Relaxed structures: Nb2Mo2CN3

Films of Nb2Mo2CN3 with (110) faces were cut to different thicknesses. Each has the bulk's composition, and bare surfaces. Indices refer to the conventional cell of the ordered crystal (P2/m). The in-plane lattice was held at the bulk's, and all atoms relaxed.

Nb2Mo2CN3 (P2/m), relaxed in PBEsol:
{"group": "P2/m", "cell": {"a": 5.084, "b": 2.934, "c": 5.451, "beta": 90.49}, "sites": [["C", "1a", 0, 0, 0], ["Mo", "2n", 0.1641, 0.5, 0.2462], ["N", "1c", 0, 0, 0.5], ["N", "1e", 0.5, 0.5, 0], ["N", "1h", 0.5, 0.5, 0.5], ["Nb", "2m", 0.3337, 0, 0.7499]]}

Nb2Mo2CN3 (P2/m), relaxed in r2SCAN+rVV10:
{"group": "P2/m", "cell": {"a": 5.095, "b": 2.94, "c": 5.509, "beta": 90.43}, "sites": [["C", "1a", 0, 0, 0], ["Mo", "2n", 0.1637, 0.5, 0.2462], ["N", "1c", 0, 0, 0.5], ["N", "1e", 0.5, 0.5, 0], ["N", "1h", 0.5, 0.5, 0.5], ["Nb", "2m", 0.3332, 0, 0.7501]]}

The (110) surface of Nb2Mo2CN3 (P2/m), 5.1 Å film, relaxed in r2SCAN:
16
Lattice="5.5181 0.0018 0 -0.0413 5.8928 0 0 0 17.2477" pbc="T T F"
Nb 4.133 2.961 6.693
Mo 4.165 0.033 6.825
C 0.016 1.481 7.262
N 2.774 1.493 7.322
N 2.736 4.369 7.381
N 5.46 4.388 7.393
Mo 1.306 2.841 8.11
Nb 1.355 5.859 8.071
Mo 4.213 1.577 9.138
Nb 4.123 4.452 9.177
N 0.06 0.029 9.854
N 2.784 0.049 9.867
N 2.745 2.925 9.926
C -0.014 2.935 9.986
Mo 1.354 4.385 10.423
Nb 1.387 1.456 10.555

The (110) surface of Nb2Mo2CN3 (P2/m), 5.1 Å film, relaxed in PBEsol:
16
Lattice="5.4509 -0.0005 0 -0.0432 5.8701 0 0 0 17.2477" pbc="T T F"
Nb 4.082 2.942 6.681
Mo 4.108 0.02 6.84
C 0.009 1.481 7.288
N 2.74 1.496 7.338
N 2.704 4.343 7.382
N 5.397 4.361 7.386
Mo 1.303 2.851 8.114
Nb 1.338 5.847 8.07
Mo 4.148 1.547 9.134
Nb 4.07 4.421 9.177
N 0.053 0.037 9.861
N 2.746 0.055 9.866
N 2.711 2.902 9.909
C -0.01 2.918 9.959
Mo 1.343 4.379 10.408
Nb 1.369 1.456 10.566

The (110) surface of Nb2Mo2CN3 (P2/m), 7.6 Å film, relaxed in r2SCAN:
24
Lattice="5.5181 0.0018 0 -0.0413 5.8928 0 0 0 19.7887" pbc="T T F"
Nb 4.133 2.943 6.65
Mo 4.182 0.034 6.78
C 0.019 1.48 7.292
N 2.727 4.381 7.346
N 2.813 1.498 7.422
N 5.476 4.388 7.364
Mo 1.309 2.911 8.133
Nb 1.34 5.86 8.093
Mo 4.168 1.514 9.103
Nb 4.115 4.405 9.105
C 0.001 2.944 9.894
N 2.76 2.945 9.894
N -0.02 5.89 9.894
N 2.739 5.891 9.894
Nb 1.405 1.485 10.684
Mo 1.352 4.375 10.686
Nb 4.18 0.03 11.696
Mo 4.211 2.978 11.656
N 0.044 1.502 12.425
N 2.793 1.508 12.443
N 2.707 4.391 12.367
C -0.017 4.407 12.497
Mo 1.338 5.856 13.008
Nb 1.387 2.947 13.139

The (110) surface of Nb2Mo2CN3 (P2/m), 7.6 Å film, relaxed in PBEsol:
24
Lattice="5.4509 -0.0005 0 -0.0432 5.8701 0 0 0 19.7887" pbc="T T F"
Nb 4.081 2.931 6.654
Mo 4.116 0.027 6.8
C 0.01 1.479 7.315
N 2.771 1.496 7.425
N 2.69 4.355 7.35
N 5.406 4.369 7.366
Mo 1.296 2.914 8.134
Nb 1.324 5.845 8.1
Mo 4.114 1.503 9.114
Nb 4.062 4.387 9.107
C 0 2.933 9.894
N 2.725 2.932 9.894
N -0.022 5.868 9.894
N 2.704 5.867 9.894
Nb 1.388 1.477 10.682
Mo 1.336 4.362 10.675
Nb 4.126 0.019 11.689
Mo 4.155 2.95 11.654
N 0.044 1.496 12.423
N 2.76 1.51 12.439
N 2.68 4.368 12.363
C -0.011 4.386 12.474
Mo 1.334 5.838 12.988
Nb 1.369 2.933 13.135

The (110) surface of Nb2Mo2CN3 (P2/m), 10.2 Å film, relaxed in r2SCAN:
32
Lattice="5.5181 0.0018 0 -0.0413 5.8928 0 0 0 22.3297" pbc="T T F"
Nb 4.134 2.945 6.633
Mo 4.185 0.046 6.759
C 0.021 1.488 7.284
N 2.723 4.381 7.34
N 2.817 1.51 7.424
N 5.474 4.398 7.357
Mo 1.302 2.916 8.134
Nb 1.342 5.864 8.094
Mo 4.166 1.525 9.092
Nb 4.116 4.404 9.079
C 0.012 2.944 9.891
N 2.776 2.946 9.943
N -0.015 5.891 9.883
N 2.725 5.892 9.883
Nb 1.397 1.476 10.7
Mo 1.344 4.409 10.709
Mo 4.176 2.953 11.62
Nb 4.123 5.885 11.63
N 0.017 1.469 12.447
N 2.796 1.47 12.447
C -0.01 4.415 12.439
N 2.744 4.415 12.386
Mo 1.354 5.836 13.238
Nb 1.405 2.957 13.251
Nb 4.179 1.498 14.236
Mo 4.219 4.445 14.196
N 2.703 5.852 14.906
N 0.046 2.964 14.973
N 2.798 2.98 14.99
C -0.019 5.872 15.046
Mo 1.377 1.423 15.571
Nb 1.387 4.416 15.697

The (110) surface of Nb2Mo2CN3 (P2/m), 10.2 Å film, relaxed in PBEsol:
32
Lattice="5.4509 -0.0005 0 -0.0432 5.8701 0 0 0 22.3297" pbc="T T F"
Nb 4.081 2.931 6.638
Mo 4.114 0.034 6.787
C 0.008 1.484 7.315
N 2.773 1.507 7.431
N 2.687 4.349 7.353
N 5.402 4.374 7.366
Mo 1.289 2.915 8.146
Nb 1.325 5.849 8.105
Mo 4.111 1.515 9.109
Nb 4.061 4.384 9.09
N 0.023 -0.001 9.889
C 0.007 2.934 9.899
N 2.739 2.934 9.95
N 2.69 5.869 9.889
Nb 1.378 1.464 10.705
Mo 1.326 4.394 10.705
Mo 4.124 2.937 11.625
Nb 4.072 5.866 11.624
N 0.019 1.462 12.441
N 2.76 1.462 12.441
C -0.007 4.397 12.43
N 2.711 4.397 12.38
Nb 1.389 2.946 13.24
Mo 1.34 5.816 13.221
Nb 4.125 1.482 14.225
Mo 4.161 4.416 14.184
N 2.677 5.824 14.899
N 0.049 2.956 14.963
N 2.763 2.982 14.977
C -0.009 5.847 15.015
Mo 1.38 1.426 15.543
Nb 1.369 4.4 15.692

The (110) surface of Nb2Mo2CN3 (P2/m), 12.7 Å film, relaxed in r2SCAN:
40
Lattice="5.5181 0.0018 0 -0.0413 5.8928 0 0 0 24.8708" pbc="T T F"
Nb 4.133 2.94 6.622
Mo 4.183 0.047 6.744
C 0.02 1.484 7.28
N 2.723 4.38 7.334
N 2.819 1.508 7.426
N 5.472 4.396 7.361
Mo 1.303 2.915 8.138
Nb 1.34 5.861 8.09
Mo 4.166 1.524 9.08
Nb 4.119 4.4 9.069
C 0.017 2.946 9.89
N 2.771 2.949 9.945
N -0.01 5.889 9.876
N 2.722 5.887 9.878
Nb 1.399 1.475 10.705
Mo 1.348 4.407 10.719
Mo 4.172 2.962 11.609
Nb 4.127 5.888 11.598
N 0.022 1.469 12.435
N 2.781 1.47 12.435
C 0.001 4.416 12.435
N 2.76 4.417 12.435
Nb 1.394 2.946 13.273
Mo 1.349 5.871 13.262
Nb 4.164 1.466 14.166
Mo 4.173 4.426 14.152
N 2.749 5.884 14.926
N 0.013 2.943 14.995
N 2.799 2.946 14.993
C -0.014 5.885 14.98
Mo 1.397 1.416 15.791
Nb 1.402 4.433 15.801
Mo 4.259 0.026 16.733
Nb 4.181 2.972 16.78
N 2.743 1.433 17.445
N 0.049 4.437 17.51
N 2.798 4.453 17.537
C 0.025 1.455 17.591
Mo 1.379 2.894 18.127
Nb 1.429 0 18.248

The (110) surface of Nb2Mo2CN3 (P2/m), 12.7 Å film, relaxed in PBEsol:
40
Lattice="5.4509 -0.0005 0 -0.0432 5.8701 0 0 0 24.8708" pbc="T T F"
Nb 4.081 2.925 6.633
Mo 4.113 0.033 6.778
C 0.007 1.48 7.317
N 2.774 1.501 7.433
N 2.688 4.346 7.352
N 5.399 4.372 7.371
Nb 1.323 5.842 8.109
Mo 1.29 2.911 8.154
Mo 4.11 1.513 9.102
Nb 4.063 4.38 9.086
C 0.011 2.935 9.904
N -0.016 5.866 9.887
N 2.687 5.863 9.887
N 2.734 2.935 9.952
Nb 1.379 1.462 10.714
Mo 1.329 4.391 10.723
Mo 4.118 2.945 11.617
Nb 4.073 5.865 11.602
N 0.021 1.464 12.435
N 2.747 1.463 12.435
C 0 4.399 12.435
N 2.725 4.399 12.435
Nb 1.377 2.932 13.269
Mo 1.332 5.852 13.254
Mo 4.121 4.406 14.148
Nb 4.114 1.465 14.157
N 2.717 5.862 14.919
N 0.016 2.931 14.984
N 2.763 2.934 14.984
C -0.012 5.863 14.967
Mo 1.383 1.414 15.769
Nb 1.387 4.417 15.785
Mo 4.203 0.016 16.716
Nb 4.127 2.955 16.762
N 2.719 1.426 17.437
N 0.051 4.425 17.5
N 2.762 4.451 17.518
C 0.035 1.448 17.554
Mo 1.381 2.894 18.093
Nb 1.412 0.002 18.238

The (110) surface of Nb2Mo2CN3 (P2/m), 12.7 Å film, relaxed in r2SCAN+rVV10:
40
Lattice="5.5084 0.002 0 -0.0409 5.8821 0 0 0 24.8708" pbc="T T F"
Nb 4.126 2.937 6.626
Mo 4.173 0.044 6.749
C 0.018 1.481 7.289
N 2.719 4.371 7.344
N 2.813 1.505 7.432
N 5.462 4.388 7.369
Mo 1.303 2.91 8.148
Nb 1.338 5.851 8.1
Mo 4.159 1.52 9.086
Nb 4.111 4.393 9.075
C 0.017 2.941 9.895
N 2.765 2.943 9.947
N -0.01 5.878 9.881
N 2.718 5.877 9.882
Nb 1.396 1.472 10.709
Mo 1.347 4.4 10.722
Mo 4.164 2.956 11.61
Nb 4.12 5.878 11.599
N 0.022 1.467 12.435
N 2.776 1.468 12.435
C 0.002 4.408 12.435
N 2.756 4.409 12.435
Nb 1.392 2.94 13.272
Mo 1.347 5.862 13.261
Mo 4.165 4.418 14.148
Nb 4.157 1.464 14.162
N 2.746 5.874 14.924
N 0.013 2.937 14.99
N 2.794 2.941 14.989
C -0.014 5.874 14.976
Mo 1.394 1.415 15.784
Nb 1.401 4.424 15.795
Mo 4.25 0.025 16.723
Nb 4.173 2.967 16.771
N 2.74 1.431 17.438
N 0.05 4.429 17.501
N 2.793 4.447 17.527
C 0.026 1.452 17.582
Mo 1.38 2.891 18.122
Nb 1.386 5.881 18.245
